Relaxed structures: Pb7S3Se3Te

In Pb7S3Se3Te, one Pb atom in 21 (site 2 of 7) was replaced by Na or Sn. All runs used one cell of 42 atoms, in which the atoms and the lattice relaxed.

Pb7S3Se3Te (Cm), relaxed in r2SCAN:
{"group": "Cm", "cell": {"a": 7.519, "b": 4.343, "c": 24.939, "beta": 95.8}, "sites": [["Pb", "2a", 0.0707, 0.5, 0.712], ["Pb", "2a", 0.144, 0, 0.4324], ["Pb", "2a", 0.2179, 0.5, 0.1535], ["Pb", "2a", 0.2821, 0, 0.8463], ["Pb", "2a", 0.3556, 0.5, 0.567], ["Pb", "2a", 0.4326, 0, 0.298], ["Pb", "2a", 0.4969, 0.5, 0.9907], ["S", "2a", 0.2884, 0.5, 0.365], ["S", "2a", 0.4265, 0.5, 0.7794], ["S", "2a", 0.5, 0, 0.4997], ["Se", "2a", 0.0752, 0, 0.2254], ["Se", "2a", 0.1396, 0.5, 0.9189], ["Se", "2a", 0.2132, 0, 0.6396], ["Te", "2a", 0.3574, 0, 0.0721]]}

Pb7S3Se3Te (Cm), relaxed in PBEsol:
{"group": "Cm", "cell": {"a": 7.425, "b": 4.288, "c": 24.632, "beta": 95.81}, "sites": [["Pb", "2a", 0.0707, 0.5, 0.712], ["Pb", "2a", 0.1441, 0, 0.4325], ["Pb", "2a", 0.2179, 0.5, 0.1538], ["Pb", "2a", 0.282, 0, 0.846], ["Pb", "2a", 0.3556, 0.5, 0.5668], ["Pb", "2a", 0.4328, 0, 0.2984], ["Pb", "2a", 0.4968, 0.5, 0.9905], ["S", "2a", 0.2884, 0.5, 0.3651], ["S", "2a", 0.4264, 0.5, 0.7793], ["S", "2a", 0.4999, 0, 0.4997], ["Se", "2a", 0.0752, 0, 0.2256], ["Se", "2a", 0.1396, 0.5, 0.9188], ["Se", "2a", 0.2132, 0, 0.6395], ["Te", "2a", 0.3574, 0, 0.0722]]}

Pb7S3Se3Te (Cm), relaxed in r2SCAN+rVV10:
{"group": "Cm", "cell": {"a": 7.476, "b": 4.318, "c": 24.779, "beta": 95.8}, "sites": [["Pb", "2a", 0.0031, 0, 0.0094], ["Pb", "2a", 0.0673, 0.5, 0.7019], ["Pb", "2a", 0.1444, 0, 0.4331], ["Pb", "2a", 0.2179, 0.5, 0.1538], ["Pb", "2a", 0.2821, 0, 0.8464], ["Pb", "2a", 0.3559, 0.5, 0.5676], ["Pb", "2a", 0.4293, 0, 0.288], ["S", "2a", 0.0001, 0.5, 0.5003], ["S", "2a", 0.0736, 0, 0.2207], ["S", "2a", 0.2116, 0, 0.635], ["Se", "2a", 0.2868, 0.5, 0.3605], ["Se", "2a", 0.3604, 0, 0.0812], ["Se", "2a", 0.4248, 0.5, 0.7745], ["Te", "2a", 0.1426, 0.5, 0.9279]]}

Na substituting for Pb (site 2 of 7) in Pb7S3Se3Te (Cm), 1 in 21, relaxed in r2SCAN:
42
Lattice="-6.4773 3.7248 -0.0027 -6.4902 -3.7471 -0.0054 2.1789 1.258 24.8141" pbc="T T T"
Te -6.486 -1.256 1.786
Te -8.64 2.475 1.786
Te -4.316 2.484 1.809
Pb -10.805 1.221 3.754
Pb -6.479 1.235 3.758
Pb -2.165 1.244 3.759
Se -8.643 -0.013 5.599
Se -4.32 -0.004 5.605
Se -6.473 3.725 5.605
Pb -6.488 -1.26 7.375
Pb -2.167 -1.249 7.378
Pb -4.32 2.482 7.371
S -4.323 -2.492 9.064
S -6.469 1.241 9.063
S -2.152 1.242 9.067
Pb -8.646 -0.015 10.736
Pb -4.322 -0.008 10.735
Pb 0 0.001 10.738
S -6.48 -1.245 12.401
S -8.628 2.475 12.401
S -4.301 2.493 12.404
Pb -10.793 1.227 14.098
Pb -6.481 1.235 14.099
Pb -2.153 1.252 14.103
Se -8.633 -0.008 15.847
Se -4.307 0.002 15.887
Se 0.016 0.008 15.889
Pb -6.476 -1.246 17.723
Pb -8.627 2.479 17.723
Pb -4.304 2.491 17.728
S -4.335 -2.475 19.349
S -2.143 1.223 19.352
S -6.44 1.258 19.353
Na -8.63 -0.006 20.953
Pb -4.306 -0.002 20.983
Pb 0.013 0.012 20.985
Se -6.471 -1.244 22.798
Se -8.622 2.483 22.798
Se -4.303 2.492 22.797
Pb -4.314 -2.488 24.494
Pb -6.458 1.248 24.492
Pb -2.144 1.247 24.497

Na substituting for Pb (site 2 of 7) in Pb7S3Se3Te (Cm), 1 in 21, relaxed in PBEsol:
42
Lattice="-6.3963 3.6767 -0.003 -6.4103 -3.701 -0.006 2.1539 1.2436 24.5352" pbc="T T T"
Te -6.406 -1.24 1.756
Te -8.532 2.442 1.756
Te -4.262 2.453 1.778
Pb -10.669 1.206 3.724
Pb -6.398 1.219 3.73
Pb -2.135 1.228 3.73
Se -8.534 -0.014 5.531
Se -4.265 -0.007 5.535
Se 0.003 0.003 5.538
Pb -6.404 -1.244 7.305
Pb -2.138 -1.232 7.308
Pb -4.262 2.452 7.3
S -4.267 -2.464 8.959
S -6.391 1.224 8.957
S -2.126 1.23 8.962
Pb -8.535 -0.015 10.618
Pb -4.266 -0.007 10.619
Pb 0.002 0.002 10.622
S -6.397 -1.234 12.257
S -8.522 2.447 12.257
S -4.251 2.459 12.26
Pb -10.661 1.212 13.936
Pb -6.394 1.221 13.937
Pb -2.125 1.231 13.942
Se -8.527 -0.01 15.671
Se -4.255 0.002 15.704
Se -6.381 3.685 15.704
Pb -6.401 -1.228 17.523
Pb -8.519 2.44 17.523
Pb -4.244 2.462 17.53
S -4.28 -2.445 19.125
S -6.361 1.241 19.132
S -2.116 1.21 19.128
Na -8.523 -0.008 20.712
Pb -4.252 -0.003 20.751
Pb 0.013 0.012 20.753
Se -6.385 -1.23 22.532
Se -2.116 -1.222 22.535
Se -4.251 2.459 22.53
Pb -10.653 1.218 24.226
Pb -6.379 1.23 24.225
Pb -2.116 1.236 24.232

Na substituting for Pb (site 2 of 7) in Pb7S3Se3Te (Cm), 1 in 21, relaxed in r2SCAN+rVV10:
42
Lattice="-6.4402 3.6989 -0.0036 -6.4569 -3.7279 -0.0071 2.1728 1.2544 24.65" pbc="T T T"
Te -6.451 -1.251 1.766
Te -8.591 2.455 1.766
Te -4.29 2.468 1.784
Pb -10.745 1.208 3.729
Pb -6.442 1.225 3.736
Pb -2.152 1.236 3.736
Se -8.594 -0.017 5.556
Se -4.295 -0.007 5.561
Se -6.436 3.701 5.561
Pb -6.451 -1.254 7.328
Pb -2.154 -1.241 7.332
Pb -4.293 2.466 7.324
S -4.298 -2.48 9
S -6.434 1.23 8.998
S -2.139 1.236 9.003
Pb -8.596 -0.018 10.665
Pb -4.296 -0.01 10.666
Pb 0.001 0.003 10.67
S -6.442 -1.242 12.314
S -8.579 2.459 12.314
S -4.277 2.476 12.318
Pb -10.734 1.216 14.006
Pb -6.438 1.228 14.008
Pb -2.139 1.24 14.013
Se -8.584 -0.011 15.746
Se -4.281 0.002 15.778
Se -6.421 3.708 15.778
Pb -6.442 -1.238 17.612
Pb -8.575 2.457 17.612
Pb -4.273 2.478 17.618
S -4.297 -2.467 19.223
S -6.413 1.242 19.228
S -2.127 1.23 19.227
Na -8.579 -0.008 20.815
Pb -4.277 -0.003 20.851
Pb 0.017 0.015 20.855
Se -6.439 -1.233 22.633
Se -8.569 2.457 22.633
Se -4.267 2.481 22.632
Pb -4.287 -2.472 24.333
Pb -6.416 1.241 24.33
Pb -2.126 1.242 24.336

Sn substituting for Pb (site 2 of 7) in Pb7S3Se3Te (Cm), 1 in 21, relaxed in r2SCAN:
42
Lattice="-6.5057 3.7572 -0.001 -6.5047 -3.7555 -0.0021 2.1741 1.2552 24.779" pbc="T T T"
Te -6.504 -1.251 1.775
Te -2.167 -1.251 1.776
Te -4.336 2.506 1.773
Pb -10.841 1.251 3.78
Pb -6.5 1.256 3.781
Pb -2.171 1.254 3.782
Se -8.671 0.002 5.584
Se -4.335 0.001 5.583
Se 0.001 0.001 5.584
Pb -2.166 -1.251 7.37
Pb -6.503 -1.25 7.369
Pb -4.335 2.506 7.369
S -10.836 1.253 9.052
S -6.507 1.252 9.052
S -2.166 1.258 9.054
Pb -8.672 0.002 10.706
Pb -4.334 0.002 10.708
Pb 0.003 0.001 10.71
S -6.497 -1.253 12.401
S -2.165 -1.244 12.402
S -4.338 2.504 12.401
Pb -4.341 -2.498 14.05
Pb -2.166 1.246 14.051
Pb -6.496 1.258 14.051
Se -8.669 0.004 15.891
Se -4.333 0.003 15.864
Se 0.004 0.002 15.865
Pb -6.506 -1.247 17.653
Pb -8.671 2.502 17.653
Pb -4.332 2.508 17.654
S -10.779 1.222 19.352
S -6.555 1.224 19.35
S -2.164 1.322 19.354
Sn -8.673 0.002 20.932
Pb -4.333 0.002 20.971
Pb 0.004 0.002 20.972
Se -6.513 -1.24 22.747
Se -8.668 2.493 22.747
Se -4.316 2.517 22.745
Pb -4.337 -2.496 24.516
Pb -2.162 1.248 24.517
Pb -6.493 1.26 24.516

Sn substituting for Pb (site 2 of 7) in Pb7S3Se3Te (Cm), 1 in 21, relaxed in PBEsol:
42
Lattice="-6.424 3.7106 -0.0015 -6.4225 -3.7081 -0.0029 2.1492 1.2407 24.4731" pbc="T T T"
Te -4.283 2.473 1.737
Te -6.423 -1.236 1.751
Te -2.141 -1.236 1.753
Pb -10.704 1.235 3.745
Pb -6.418 1.241 3.746
Pb -2.144 1.24 3.748
Se -8.563 0.002 5.511
Se -4.282 -0.001 5.512
Se -0.001 0.001 5.514
Pb -6.42 -1.233 7.295
Pb -2.137 -1.234 7.296
Pb -4.279 2.476 7.294
S -10.704 1.239 8.935
S -6.422 1.238 8.936
S -2.14 1.238 8.938
Pb -8.559 0.005 10.583
Pb -4.277 0.004 10.585
Pb 0.005 0.003 10.586
S -6.419 -1.234 12.239
S -2.138 -1.234 12.24
S -4.28 2.475 12.24
Pb -4.275 -2.469 13.879
Pb -6.418 1.241 13.879
Pb -2.135 1.241 13.881
Se -8.56 0.004 15.68
Se -4.278 0.003 15.665
Se 0.005 0.002 15.666
Pb -6.411 -1.234 17.442
Pb -2.134 -1.226 17.444
Pb -4.28 2.475 17.443
S -10.658 1.218 19.102
S -6.461 1.216 19.104
S -2.135 1.288 19.104
Sn -8.555 0.007 20.687
Pb -4.273 0.006 20.699
Pb 0.008 0.005 20.7
Se -6.444 -1.215 22.451
Se -8.558 2.445 22.451
Se -4.248 2.494 22.453
Pb -4.283 -2.461 24.212
Pb -6.403 1.249 24.213
Pb -2.132 1.23 24.214

Sn substituting for Pb (site 2 of 7) in Pb7S3Se3Te (Cm), 1 in 21, relaxed in r2SCAN+rVV10:
42
Lattice="-6.4688 3.736 -0.001 -6.4677 -3.7341 -0.002 2.1616 1.248 24.6217" pbc="T T T"
Te -6.467 -1.244 1.763
Te -2.155 -1.244 1.764
Te -4.312 2.491 1.754
Pb -10.779 1.244 3.763
Pb -6.464 1.248 3.765
Pb -2.158 1.248 3.765
Se -8.622 0.002 5.547
Se -4.311 0 5.546
Se 0 0.001 5.547
Pb -6.466 -1.243 7.33
Pb -2.154 -1.243 7.331
Pb -4.311 2.492 7.331
S -10.777 1.246 8.991
S -6.468 1.246 8.992
S -2.155 1.249 8.993
Pb -8.622 0.002 10.645
Pb -4.31 0.002 10.646
Pb 0.003 0.001 10.647
S -6.463 -1.244 12.317
S -2.154 -1.24 12.318
S -4.312 2.491 12.317
Pb -4.311 -2.486 13.965
Pb -6.464 1.249 13.966
Pb -2.153 1.244 13.966
Se -8.62 0.004 15.782
Se -4.308 0.003 15.76
Se 0.004 0.002 15.761
Pb -6.463 -1.243 17.546
Pb -2.152 -1.241 17.547
Pb -4.312 2.491 17.548
S -10.727 1.221 19.222
S -6.511 1.221 19.222
S -2.152 1.304 19.224
Sn -8.621 0.003 20.813
Pb -4.308 0.003 20.832
Pb 0.004 0.003 20.833
Se -6.484 -1.228 22.594
Se -8.619 2.47 22.594
Se -4.285 2.507 22.594
Pb -4.314 -2.481 24.361
Pb -2.15 1.24 24.362
Pb -6.455 1.254 24.363
